Relaxed structures: Y3ScAl4

Films of Y3ScAl4 with (110) faces were cut to different thicknesses. Each has the bulk's composition, and bare surfaces. Indices refer to the conventional cell of the ordered crystal (P4/mmm). The in-plane lattice was held at the bulk's, and all atoms relaxed.

Y3ScAl4 (P4/mmm), relaxed in PBEsol:
{"group": "P4/mmm", "cell": {"a": 3.502, "c": 14.126}, "sites": [["Al", "2h", 0.5, 0.5, 0.13], ["Al", "2h", 0.5, 0.5, 0.3913], ["Sc", "1b", 0, 0, 0.5], ["Y", "1a", 0, 0, 0], ["Y", "2g", 0, 0, 0.2594]]}

Y3ScAl4 (P4/mmm), relaxed in r2SCAN+D3(BJ)-ATM:
{"group": "P4/mmm", "cell": {"a": 3.521, "c": 14.206}, "sites": [["Al", "2h", 0.5, 0.5, 0.1303], ["Al", "2h", 0.5, 0.5, 0.3923], ["Sc", "1b", 0, 0, 0.5], ["Y", "1a", 0, 0, 0], ["Y", "2g", 0, 0, 0.2598]]}

The (110) surface of Y3ScAl4 (P4/mmm), 4.9 Å film, relaxed in r2SCAN:
16
Lattice="14.2701 0 0 0 5.0019 0 0 0 15.4709" pbc="T T F"
Y 0 2.501 6.046
Sc 7.135 2.501 6.173
Y 3.663 2.501 6.282
Y 10.607 2.501 6.282
Al 1.692 0 6.801
Al 5.631 0 6.752
Al 8.639 0 6.752
Al 12.578 0 6.801
Al 1.692 2.501 8.67
Al 5.631 2.501 8.719
Al 8.639 2.501 8.719
Al 12.578 2.501 8.67
Y 3.663 0 9.188
Y 10.607 0 9.188
Sc 7.135 0 9.298
Y 0 0 9.425

The (110) surface of Y3ScAl4 (P4/mmm), 4.9 Å film, relaxed in PBEsol:
16
Lattice="14.1254 0 0 0 4.9525 0 0 0 15.4709" pbc="T T F"
Y 0 2.476 6.038
Sc 7.063 2.476 6.169
Y 3.613 2.476 6.302
Y 10.513 2.476 6.302
Al 1.648 0 6.814
Al 5.57 0 6.775
Al 8.556 0 6.775
Al 12.477 0 6.814
Al 1.648 2.476 8.657
Al 5.57 2.476 8.696
Al 8.556 2.476 8.696
Al 12.477 2.476 8.657
Y 3.613 0 9.169
Y 10.513 0 9.169
Sc 7.063 0 9.302
Y 0 0 9.433

The (110) surface of Y3ScAl4 (P4/mmm), 4.9 Å film, relaxed in r2SCAN+D3(BJ)-ATM:
16
Lattice="14.2054 0 0 0 4.9793 0 0 0 15.4709" pbc="T T F"
Y 0 2.49 6.038
Sc 7.103 2.49 6.17
Y 3.645 2.49 6.272
Y 10.561 2.49 6.272
Al 1.686 0 6.812
Al 5.6 0 6.762
Al 8.606 0 6.762
Al 12.52 0 6.812
Al 1.686 2.49 8.659
Al 5.6 2.49 8.709
Al 8.606 2.49 8.709
Al 12.52 2.49 8.659
Y 3.645 0 9.199
Y 10.561 0 9.199
Sc 7.103 0 9.301
Y 0 0 9.433

The (110) surface of Y3ScAl4 (P4/mmm), 7.4 Å film, relaxed in r2SCAN:
24
Lattice="14.2701 0 0 0 5.0019 0 0 0 17.9417" pbc="T T F"
Y 3.709 2.501 6.267
Y 10.561 2.501 6.267
Al 5.648 0 6.415
Al 8.622 0 6.415
Y 0 2.501 6.44
Al 1.851 0 6.471
Al 12.419 0 6.471
Sc 7.135 2.501 6.683
Y 0 0 8.971
Y 3.719 0 8.971
Sc 7.135 0 8.971
Y 10.551 0 8.971
Al 1.935 2.501 8.971
Al 5.413 2.501 8.971
Al 8.857 2.501 8.971
Al 12.335 2.501 8.971
Sc 7.135 2.501 11.258
Al 1.851 0 11.471
Al 5.648 0 11.527
Al 8.622 0 11.527
Al 12.419 0 11.471
Y 0 2.501 11.502
Y 3.709 2.501 11.674
Y 10.561 2.501 11.674

The (110) surface of Y3ScAl4 (P4/mmm), 7.4 Å film, relaxed in PBEsol:
24
Lattice="14.1254 0 0 0 4.9525 0 0 0 17.9417" pbc="T T F"
Y 3.655 2.476 6.326
Y 10.47 2.476 6.326
Y 0 2.476 6.437
Al 1.816 0 6.502
Al 5.566 0 6.462
Al 8.56 0 6.462
Al 12.309 0 6.502
Sc 7.063 2.476 6.67
Y 0 0 8.971
Y 3.664 0 8.971
Sc 7.063 0 8.971
Y 10.461 0 8.971
Al 1.879 2.476 8.971
Al 5.373 2.476 8.971
Al 8.753 2.476 8.971
Al 12.246 2.476 8.971
Sc 7.063 2.476 11.272
Al 1.816 0 11.44
Al 12.309 0 11.44
Al 5.566 0 11.48
Al 8.56 0 11.48
Y 0 2.476 11.505
Y 3.655 2.476 11.616
Y 10.47 2.476 11.616

The (110) surface of Y3ScAl4 (P4/mmm), 7.4 Å film, relaxed in r2SCAN+D3(BJ)-ATM:
24
Lattice="14.2054 0 0 0 4.9793 0 0 0 17.9417" pbc="T T F"
Y 3.69 2.49 6.263
Y 10.515 2.49 6.263
Al 5.617 0 6.425
Al 8.588 0 6.425
Y 0 2.49 6.44
Al 1.842 0 6.478
Al 12.363 0 6.478
Sc 7.103 2.49 6.691
Y 0 0 8.971
Y 3.701 0 8.971
Sc 7.103 0 8.971
Y 10.505 0 8.971
Al 1.929 2.49 8.971
Al 5.382 2.49 8.971
Al 8.823 2.49 8.971
Al 12.277 2.49 8.971
Sc 7.103 2.49 11.251
Al 1.842 0 11.463
Al 5.617 0 11.517
Al 8.588 0 11.517
Al 12.363 0 11.463
Y 0 2.49 11.501
Y 3.69 2.49 11.679
Y 10.515 2.49 11.679

The (110) surface of Y3ScAl4 (P4/mmm), 9.9 Å film, relaxed in r2SCAN:
32
Lattice="14.2701 0 0 0 5.0019 0 0 0 20.4126" pbc="T T F"
Sc 7.135 2.501 6.146
Y 0 2.501 6.198
Y 3.707 2.501 6.286
Y 10.563 2.501 6.286
Al 1.825 0 6.613
Al 5.639 0 6.619
Al 8.631 0 6.619
Al 12.445 0 6.613
Al 1.838 2.501 8.703
Al 5.649 2.501 8.679
Al 8.621 2.501 8.679
Al 12.432 2.501 8.703
Y 0 0 9.111
Y 3.708 0 9.101
Y 10.562 0 9.101
Sc 7.135 0 9.178
Sc 7.135 2.501 11.235
Y 0 2.501 11.302
Y 3.708 2.501 11.311
Y 10.562 2.501 11.311
Al 1.838 0 11.709
Al 5.649 0 11.734
Al 8.621 0 11.734
Al 12.432 0 11.709
Al 1.825 2.501 13.8
Al 5.639 2.501 13.794
Al 8.631 2.501 13.794
Al 12.445 2.501 13.8
Y 3.707 0 14.126
Y 10.563 0 14.126
Y 0 0 14.215
Sc 7.135 0 14.267

The (110) surface of Y3ScAl4 (P4/mmm), 9.9 Å film, relaxed in PBEsol:
32
Lattice="14.1254 0 0 0 4.9525 0 0 0 20.4126" pbc="T T F"
Y 0 2.476 6.222
Sc 7.063 2.476 6.21
Y 3.659 2.476 6.325
Y 10.467 2.476 6.325
Al 1.795 0 6.644
Al 12.331 0 6.644
Al 5.564 0 6.664
Al 8.561 0 6.664
Al 1.806 2.476 8.712
Al 5.558 2.476 8.702
Al 8.568 2.476 8.702
Al 12.32 2.476 8.712
Y 0 0 9.125
Y 3.652 0 9.114
Y 10.474 0 9.114
Sc 7.063 0 9.195
Sc 7.063 2.476 11.217
Y 0 2.476 11.288
Y 3.652 2.476 11.298
Y 10.474 2.476 11.298
Al 1.806 0 11.701
Al 5.558 0 11.71
Al 8.568 0 11.71
Al 12.32 0 11.701
Al 5.564 2.476 13.748
Al 8.561 2.476 13.748
Al 1.795 2.476 13.768
Al 12.331 2.476 13.768
Y 3.659 0 14.087
Y 10.467 0 14.087
Y 0 0 14.19
Sc 7.063 0 14.202

The (110) surface of Y3ScAl4 (P4/mmm), 9.9 Å film, relaxed in r2SCAN+D3(BJ)-ATM:
32
Lattice="14.2054 0 0 0 4.9793 0 0 0 20.4126" pbc="T T F"
Sc 7.103 2.49 6.141
Y 0 2.49 6.186
Y 3.688 2.49 6.285
Y 10.518 2.49 6.285
Al 1.814 0 6.63
Al 5.61 0 6.639
Al 8.595 0 6.639
Al 12.391 0 6.63
Al 1.825 2.49 8.695
Al 5.623 2.49 8.673
Al 8.583 2.49 8.673
Al 12.38 2.49 8.695
Y 0 0 9.12
Y 3.689 0 9.111
Y 10.517 0 9.111
Sc 7.103 0 9.188
Sc 7.103 2.49 11.225
Y 0 2.49 11.292
Y 3.689 2.49 11.301
Y 10.517 2.49 11.301
Al 1.825 0 11.718
Al 5.623 0 11.739
Al 8.583 0 11.739
Al 12.38 0 11.718
Al 1.814 2.49 13.782
Al 5.61 2.49 13.774
Al 8.595 2.49 13.774
Al 12.391 2.49 13.782
Y 3.688 0 14.127
Y 10.518 0 14.127
Y 0 0 14.226
Sc 7.103 0 14.272

The (110) surface of Y3ScAl4 (P4/mmm), 12.4 Å film, relaxed in r2SCAN:
40
Lattice="14.2701 0 0 0 5.0019 0 0 0 22.8834" pbc="T T F"
Y 0 2.501 6.245
Y 3.72 2.501 6.306
Y 10.55 2.501 6.306
Sc 7.135 2.501 6.393
Al 1.84 0 6.513
Al 5.631 0 6.485
Al 8.639 0 6.485
Al 12.43 0 6.513
Al 1.842 2.501 8.798
Al 12.428 2.501 8.798
Al 5.589 2.501 8.879
Al 8.681 2.501 8.879
Y 0 0 9.01
Y 3.705 0 8.985
Sc 7.135 0 9.033
Y 10.565 0 8.985
Al 1.85 0 11.442
Al 5.562 0 11.442
Al 8.708 0 11.442
Al 12.42 0 11.442
Y 0 2.501 11.442
Y 3.641 2.501 11.442
Sc 7.135 2.501 11.442
Y 10.629 2.501 11.442
Y 0 0 13.873
Y 3.705 0 13.899
Sc 7.135 0 13.85
Y 10.565 0 13.899
Al 5.589 2.501 14.005
Al 8.681 2.501 14.005
Al 1.842 2.501 14.086
Al 12.428 2.501 14.086
Al 1.84 0 16.37
Al 5.631 0 16.399
Al 8.639 0 16.399
Al 12.43 0 16.37
Sc 7.135 2.501 16.491
Y 0 2.501 16.638
Y 3.72 2.501 16.578
Y 10.55 2.501 16.578

The (110) surface of Y3ScAl4 (P4/mmm), 12.4 Å film, relaxed in PBEsol:
40
Lattice="14.1254 0 0 0 4.9525 0 0 0 22.8834" pbc="T T F"
Y 0 2.476 6.298
Y 3.671 2.476 6.36
Sc 7.063 2.476 6.449
Y 10.455 2.476 6.36
Al 5.557 0 6.548
Al 8.569 0 6.548
Al 1.811 0 6.554
Al 12.314 0 6.554
Al 1.816 2.476 8.827
Al 12.309 2.476 8.827
Al 5.511 2.476 8.903
Al 8.614 2.476 8.903
Y 0 0 9.032
Y 3.654 0 9.01
Y 10.472 0 9.01
Sc 7.063 0 9.065
Al 1.824 0 11.442
Al 5.486 0 11.442
Al 8.64 0 11.442
Al 12.301 0 11.442
Y 0 2.476 11.442
Y 3.602 2.476 11.442
Sc 7.063 2.476 11.442
Y 10.523 2.476 11.442
Sc 7.063 0 13.819
Y 0 0 13.852
Y 3.654 0 13.874
Y 10.472 0 13.874
Al 5.511 2.476 13.98
Al 8.614 2.476 13.98
Al 1.816 2.476 14.057
Al 12.309 2.476 14.057
Al 1.811 0 16.329
Al 5.557 0 16.335
Al 8.569 0 16.335
Al 12.314 0 16.329
Sc 7.063 2.476 16.434
Y 3.671 2.476 16.523
Y 10.455 2.476 16.523
Y 0 2.476 16.585

The (110) surface of Y3ScAl4 (P4/mmm), 12.4 Å film, relaxed in r2SCAN+D3(BJ)-ATM:
40
Lattice="14.2054 0 0 0 4.9793 0 0 0 22.8834" pbc="T T F"
Y 0 2.49 6.252
Y 3.7 2.49 6.312
Y 10.505 2.49 6.312
Sc 7.103 2.49 6.403
Al 1.829 0 6.531
Al 5.602 0 6.509
Al 8.604 0 6.509
Al 12.376 0 6.531
Al 1.833 2.49 8.804
Al 12.373 2.49 8.804
Al 5.561 2.49 8.885
Al 8.644 2.49 8.885
Y 0 0 9.022
Y 3.686 0 8.995
Sc 7.103 0 9.045
Y 10.519 0 8.995
Al 1.842 0 11.442
Al 5.535 0 11.442
Al 8.671 0 11.442
Al 12.364 0 11.442
Y 0 2.49 11.442
Y 3.625 2.49 11.442
Sc 7.103 2.49 11.442
Y 10.58 2.49 11.442
Sc 7.103 0 13.838
Y 0 0 13.862
Y 3.686 0 13.888
Y 10.519 0 13.888
Al 5.561 2.49 13.999
Al 8.644 2.49 13.999
Al 1.833 2.49 14.079
Al 12.373 2.49 14.079
Al 1.829 0 16.352
Al 5.602 0 16.375
Al 8.604 0 16.375
Al 12.376 0 16.352
Sc 7.103 2.49 16.48
Y 0 2.49 16.631
Y 3.7 2.49 16.571
Y 10.505 2.49 16.571
